Relaxed structures: GaAl6BN8

Hydrostatic pressure was applied to GaAl6BN8. The atoms and the lattice relaxed at each pressure.

GaAl6BN8 (F-43m), relaxed in r2SCAN (VASP):
{"group": "F-43m", "cell": {"a": 8.61}, "sites": [["Al", "24g", 0.0017, 0.25, 0.25], ["B", "4b", 0, 0, 0.5], ["Ga", "4a", 0, 0, 0], ["N", "16e", 0.1152, 0.1152, 0.6152], ["N", "16e", 0.1276, 0.1276, 0.1276]]}

GaAl6BN8 (F-43m), at 1.5 GPa, relaxed in r2SCAN (VASP):
{"group": "F-43m", "cell": {"a": 8.591}, "sites": [["Al", "24g", 0.0016, 0.25, 0.25], ["B", "4b", 0, 0, 0.5], ["Ga", "4a", 0, 0, 0], ["N", "16e", 0.1151, 0.1151, 0.6151], ["N", "16e", 0.1276, 0.1276, 0.1276]]}

GaAl6BN8 (F-43m), at 1.5 GPa, relaxed in PBEsol (VASP):
{"group": "F-43m", "cell": {"a": 8.599}, "sites": [["Al", "24g", 0.0013, 0.25, 0.25], ["B", "4b", 0, 0, 0.5], ["Ga", "4a", 0, 0, 0], ["N", "16e", 0.1142, 0.1142, 0.6142], ["N", "16e", 0.1273, 0.1273, 0.1273]]}

GaAl6BN8 (F-43m), at 3 GPa, relaxed in r2SCAN (VASP):
{"group": "F-43m", "cell": {"a": 8.572}, "sites": [["Al", "24g", 0.0015, 0.25, 0.25], ["B", "4b", 0, 0, 0.5], ["Ga", "4a", 0, 0, 0], ["N", "16e", 0.1151, 0.1151, 0.6151], ["N", "16e", 0.1276, 0.1276, 0.1276]]}

GaAl6BN8 (F-43m), at 3 GPa, relaxed in PBEsol (VASP):
{"group": "F-43m", "cell": {"a": 8.579}, "sites": [["Al", "24g", 0.0012, 0.25, 0.25], ["B", "4b", 0, 0, 0.5], ["Ga", "4a", 0, 0, 0], ["N", "16e", 0.1142, 0.1142, 0.6142], ["N", "16e", 0.1273, 0.1273, 0.1273]]}

GaAl6BN8 (F-43m), at 4.5 GPa, relaxed in r2SCAN (VASP):
{"group": "F-43m", "cell": {"a": 8.554}, "sites": [["Al", "24g", 0.0015, 0.25, 0.25], ["B", "4b", 0, 0, 0.5], ["Ga", "4a", 0, 0, 0], ["N", "16e", 0.1151, 0.1151, 0.6151], ["N", "16e", 0.1277, 0.1277, 0.1277]]}

GaAl6BN8 (F-43m), at 4.5 GPa, relaxed in PBEsol (VASP):
{"group": "F-43m", "cell": {"a": 8.56}, "sites": [["Al", "24g", 0.0012, 0.25, 0.25], ["B", "4b", 0, 0, 0.5], ["Ga", "4a", 0, 0, 0], ["N", "16e", 0.1142, 0.1142, 0.6142], ["N", "16e", 0.1273, 0.1273, 0.1273]]}

GaAl6BN8 (F-43m), at 6 GPa, relaxed in r2SCAN (VASP):
{"group": "F-43m", "cell": {"a": 8.536}, "sites": [["Al", "24g", 0.0014, 0.25, 0.25], ["B", "4b", 0, 0, 0.5], ["Ga", "4a", 0, 0, 0], ["N", "16e", 0.115, 0.115, 0.615], ["N", "16e", 0.1277, 0.1277, 0.1277]]}

GaAl6BN8 (F-43m), at 6 GPa, relaxed in PBEsol (VASP):
{"group": "F-43m", "cell": {"a": 8.542}, "sites": [["Al", "24g", 0.0011, 0.25, 0.25], ["B", "4b", 0, 0, 0.5], ["Ga", "4a", 0, 0, 0], ["N", "16e", 0.1141, 0.1141, 0.6141], ["N", "16e", 0.1273, 0.1273, 0.1273]]}
